Relaxed structures: Mg2Cd3S5

One point defect at a time was put into Mg2Cd3S5: Mg vacancy (site 1 of 2); S vacancy (site 4 of 5); S vacancy (site 5 of 5). The perfect cell has 30 atoms. Its lattice was held, and the atoms relaxed.

Mg2Cd3S5 (R3m), relaxed in r2SCAN+rVV10:
{"group": "R3m", "cell": {"a": 4.081, "c": 49.943}, "sites": [["Cd", "3a", 0, 0, 0.3993], ["Cd", "3a", 0, 0, 0.6004], ["Cd", "3a", 0, 0, 0.8012], ["Mg", "3a", 0, 0, 0.2], ["Mg", "3a", 0, 0, 0.9991], ["S", "3a", 0, 0, 0.048], ["S", "3a", 0, 0, 0.2489], ["S", "3a", 0, 0, 0.4499], ["S", "3a", 0, 0, 0.6511], ["S", "3a", 0, 0, 0.852]]}

A neutral Mg vacancy (site 1 of 2) in Mg2Cd3S5 (R3m), 30-atom cell, spin-polarized, relaxed in r2SCAN:
29
Lattice="-6.1432 3.5468 0 -6.1432 -3.5468 0 -2.0477 1.1823 16.7109" pbc="T T T"
Mg -12.283 0.007 0.057
Mg -4.1 -0.006 0.057
S -8.186 -0.003 2.228
S -12.284 0 2.49
S -4.094 -0.002 2.49
Cd -10.158 -1.138 3.272
Cd -6.219 -1.138 3.279
Cd -8.188 2.273 3.272
S -10.227 -1.177 5.829
S -6.152 -1.177 5.835
S -8.19 2.352 5.829
Cd -10.242 1.184 6.733
Cd -6.136 1.186 6.733
Cd -2.048 1.173 6.733
S -10.242 1.184 9.284
S -6.142 1.185 9.283
S -2.049 1.18 9.283
Mg -8.191 0 10.02
Mg -4.097 0.002 10.028
Mg -6.145 3.547 10.028
S -12.284 0.005 12.477
S -8.199 0.005 12.471
S -4.099 -0.004 12.477
Cd -10.241 -1.173 13.418
Cd -6.143 -1.183 13.422
Cd -8.2 2.362 13.418
S -6.277 -1.105 15.91
S -4.1 2.197 15.909
S -8.048 2.452 15.909

A neutral Mg vacancy (site 1 of 2) in Mg2Cd3S5 (R3m), 30-atom cell, spin-polarized, relaxed in PBEsol:
29
Lattice="-6.1119 3.5287 0 -6.1119 -3.5287 0 -2.0373 1.1762 16.5721" pbc="T T T"
Mg -12.223 0.001 0.01
Mg -4.075 -0.002 0.01
S -8.148 0 2.213
S -4.074 -0.001 2.467
S -6.111 3.529 2.467
Cd -10.109 -1.133 3.234
Cd -6.188 -1.132 3.235
Cd -8.148 2.264 3.234
S -10.177 -1.17 5.774
S -6.12 -1.171 5.774
S -8.149 2.341 5.774
Cd -10.192 1.179 6.667
Cd -6.106 1.179 6.664
Cd -2.037 1.169 6.664
S -10.189 1.178 9.192
S -6.11 1.178 9.19
S -2.037 1.173 9.19
Mg -8.148 -0.001 9.941
Mg -4.075 0.002 9.949
Mg -6.114 3.528 9.949
S -12.222 0.002 12.396
S -8.153 0.002 12.39
S -4.076 -0.003 12.396
Cd -10.186 -1.168 13.336
Cd -6.108 -1.178 13.337
Cd -8.156 2.348 13.336
S -6.175 -1.14 15.801
S -4.075 2.277 15.802
S -8.084 2.39 15.802

A neutral Mg vacancy (site 1 of 2) in Mg2Cd3S5 (R3m), 30-atom cell, spin-polarized, relaxed in r2SCAN+rVV10:
29
Lattice="-6.1217 3.5343 0 -6.1217 -3.5343 0 -2.0406 1.1781 16.6477" pbc="T T T"
Mg -12.237 0.011 0.054
Mg -4.087 -0.011 0.054
S -8.155 -0.004 2.15
S -12.241 0 2.483
S -4.08 -0.002 2.483
Cd -10.11 -1.128 3.242
Cd -8.16 2.251 3.242
Cd -6.208 -1.128 3.252
S -10.187 -1.169 5.792
S -6.135 -1.17 5.799
S -8.162 2.338 5.792
Cd -10.211 1.183 6.703
Cd -6.11 1.186 6.699
Cd -2.041 1.165 6.699
S -10.208 1.181 9.248
S -6.12 1.182 9.243
S -2.043 1.175 9.243
Mg -8.162 0 9.984
Mg -4.083 0.004 9.995
Mg -6.126 3.534 9.995
S -8.166 0.002 12.433
S -4.086 0.003 12.442
S -6.127 3.537 12.442
Cd -10.205 -1.161 13.388
Cd -6.117 -1.181 13.394
Cd -8.179 2.35 13.388
S -6.206 -1.13 15.879
S -4.086 2.235 15.877
S -8.06 2.421 15.877

A neutral S vacancy (site 4 of 5) in Mg2Cd3S5 (R3m), 30-atom cell, relaxed in r2SCAN:
29
Lattice="-6.1432 3.5468 0 -6.1432 -3.5468 0 -2.0477 1.1823 16.7109" pbc="T T T"
S -8.199 0.005 2.378
S -4.087 0.005 2.375
S -6.143 3.537 2.375
Cd -6.142 -1.183 3.27
Cd -8.191 2.365 3.304
Cd -4.096 2.364 3.304
S -6.142 -1.183 5.852
S -8.192 2.368 5.874
S -4.098 2.364 5.874
Cd -8.187 -2.359 6.784
Cd -10.242 1.184 6.784
Cd -6.146 1.176 6.784
S -8.191 -2.353 9.367
S -10.232 1.178 9.367
S -6.154 1.176 9.367
Mg -8.193 0.001 10.049
Mg -4.096 0.001 10.16
Mg -6.144 3.547 10.16
S -4.094 0.001 12.584
S -6.144 3.545 12.584
Cd -9.881 -0.974 13.271
Cd -6.491 -0.981 13.273
Cd -8.192 1.95 13.271
S -10.209 -1.166 15.849
S -8.191 2.331 15.849
S -6.171 -1.166 15.851
Mg -10.251 1.19 16.605
Mg -6.129 1.19 16.602
Mg -8.191 4.713 16.602

A neutral S vacancy (site 4 of 5) in Mg2Cd3S5 (R3m), 30-atom cell, relaxed in PBEsol:
29
Lattice="-6.1119 3.5287 0 -6.1119 -3.5287 0 -2.0373 1.1762 16.5721" pbc="T T T"
S -8.158 0.005 2.376
S -4.066 0.005 2.37
S -6.112 3.519 2.37
Cd -6.111 -1.177 3.252
Cd -8.149 2.354 3.285
Cd -4.076 2.352 3.285
S -6.106 -1.179 5.808
S -4.082 2.349 5.829
S -8.15 2.36 5.829
Cd -8.145 -2.339 6.726
Cd -10.184 1.175 6.725
Cd -6.121 1.166 6.726
S -8.15 -2.334 9.281
S -10.174 1.169 9.28
S -6.128 1.167 9.281
Mg -8.152 0.002 10.038
Mg -4.075 0.001 10.058
Mg -6.113 3.529 10.058
S -4.073 0.002 12.486
S -6.112 3.526 12.486
Cd -9.842 -0.975 13.147
Cd -6.444 -0.984 13.149
Cd -8.151 1.954 13.147
S -10.155 -1.158 15.699
S -6.141 -1.159 15.701
S -8.149 2.316 15.699
Mg -10.2 1.184 16.466
Mg -6.097 1.185 16.462
Mg -8.149 4.688 16.462

A neutral S vacancy (site 4 of 5) in Mg2Cd3S5 (R3m), 30-atom cell, relaxed in r2SCAN+rVV10:
29
Lattice="-6.1217 3.5343 0 -6.1217 -3.5343 0 -2.0406 1.1781 16.6477" pbc="T T T"
S -8.171 0.005 2.366
S -4.072 0.005 2.363
S -6.122 3.524 2.363
Cd -6.121 -1.179 3.257
Cd -8.162 2.357 3.295
Cd -4.082 2.356 3.295
S -6.118 -1.18 5.828
S -8.163 2.361 5.854
S -4.086 2.354 5.854
Cd -8.157 -2.347 6.764
Cd -10.204 1.179 6.764
Cd -6.127 1.169 6.764
S -8.162 -2.342 9.337
S -10.194 1.173 9.337
S -6.134 1.171 9.337
Mg -8.164 0.001 10.048
Mg -4.081 0.001 10.122
Mg -6.123 3.534 10.122
S -4.08 0.001 12.543
S -6.122 3.533 12.543
Cd -9.837 -0.966 13.21
Cd -6.481 -0.971 13.211
Cd -8.163 1.933 13.21
S -10.172 -1.161 15.779
S -6.151 -1.161 15.78
S -8.162 2.321 15.779
Mg -10.217 1.186 16.536
Mg -6.106 1.187 16.534
Mg -8.162 4.694 16.534

A neutral S vacancy (site 5 of 5) in Mg2Cd3S5 (R3m), 30-atom cell, relaxed in r2SCAN:
29
Lattice="-6.1432 3.5468 0 -6.1432 -3.5468 0 -2.0477 1.1823 16.7109" pbc="T T T"
S -8.193 -0.04 2.28
S -4.062 0.022 2.28
S -6.171 3.563 2.282
Cd -6.118 -1.168 3.245
Cd -8.19 2.335 3.245
Cd -4.118 2.378 3.263
S -6.137 -1.179 5.79
S -8.191 2.358 5.79
S -4.102 2.368 5.81
Cd -10.239 1.19 6.772
Cd -6.15 1.178 6.772
Cd -2.041 1.178 6.75
S -10.24 1.213 9.322
S -6.17 1.168 9.322
S -2.023 1.168 9.308
Mg -8.232 -0.025 10.129
Mg -4.094 0.048 10.129
Mg -6.107 3.526 10.129
S -8.323 -0.077 12.587
S -4.095 0.153 12.587
S -6.014 3.472 12.587
Cd -6.143 -1.181 13.237
Cd -8.192 2.364 13.237
Cd -4.096 2.365 14.169
S -6.142 -1.181 15.854
S -8.192 2.363 15.854
Mg -10.24 1.183 16.535
Mg -6.144 1.183 16.535
Mg -2.042 1.179 16.536

A neutral S vacancy (site 5 of 5) in Mg2Cd3S5 (R3m), 30-atom cell, relaxed in PBEsol:
29
Lattice="-6.1119 3.5287 0 -6.1119 -3.5287 0 -2.0373 1.1762 16.5721" pbc="T T T"
S -8.151 -0.039 2.278
S -4.042 0.021 2.278
S -6.14 3.545 2.279
Cd -6.088 -1.163 3.216
Cd -8.149 2.325 3.216
Cd -4.097 2.365 3.233
S -6.105 -1.172 5.743
S -8.149 2.345 5.743
S -4.081 2.356 5.763
Cd -10.187 1.184 6.701
Cd -6.119 1.172 6.701
Cd -2.031 1.173 6.677
S -10.187 1.207 9.232
S -6.139 1.162 9.232
S -2.012 1.162 9.216
Mg -8.188 -0.025 10.039
Mg -4.073 0.046 10.039
Mg -6.077 3.509 10.04
S -8.279 -0.076 12.503
S -4.074 0.151 12.503
S -5.984 3.455 12.503
Cd -6.112 -1.175 13.151
Cd -8.15 2.352 13.151
Cd -4.075 2.353 14.017
S -6.111 -1.175 15.729
S -8.15 2.351 15.729
Mg -10.188 1.135 16.388
Mg -6.076 1.198 16.388
Mg -2.068 1.194 16.389

A neutral S vacancy (site 5 of 5) in Mg2Cd3S5 (R3m), 30-atom cell, relaxed in r2SCAN+rVV10:
29
Lattice="-6.1217 3.5343 0 -6.1217 -3.5343 0 -2.0406 1.1781 16.6477" pbc="T T T"
S -8.165 -0.042 2.271
S -4.046 0.023 2.271
S -6.151 3.552 2.272
Cd -6.094 -1.163 3.231
Cd -8.162 2.324 3.231
Cd -4.106 2.371 3.252
S -6.115 -1.174 5.767
S -8.162 2.349 5.767
S -4.088 2.36 5.789
Cd -10.203 1.187 6.746
Cd -6.13 1.174 6.746
Cd -2.033 1.174 6.721
S -10.204 1.211 9.288
S -6.15 1.162 9.288
S -2.014 1.163 9.271
Mg -8.204 -0.027 10.091
Mg -4.079 0.05 10.091
Mg -6.084 3.513 10.091
S -8.3 -0.08 12.543
S -4.08 0.16 12.543
S -5.986 3.456 12.543
Cd -6.121 -1.177 13.191
Cd -8.163 2.355 13.191
Cd -4.082 2.357 14.118
S -6.121 -1.177 15.796
S -8.163 2.355 15.796
Mg -10.204 1.16 16.466
Mg -6.106 1.189 16.466
Mg -2.051 1.184 16.468
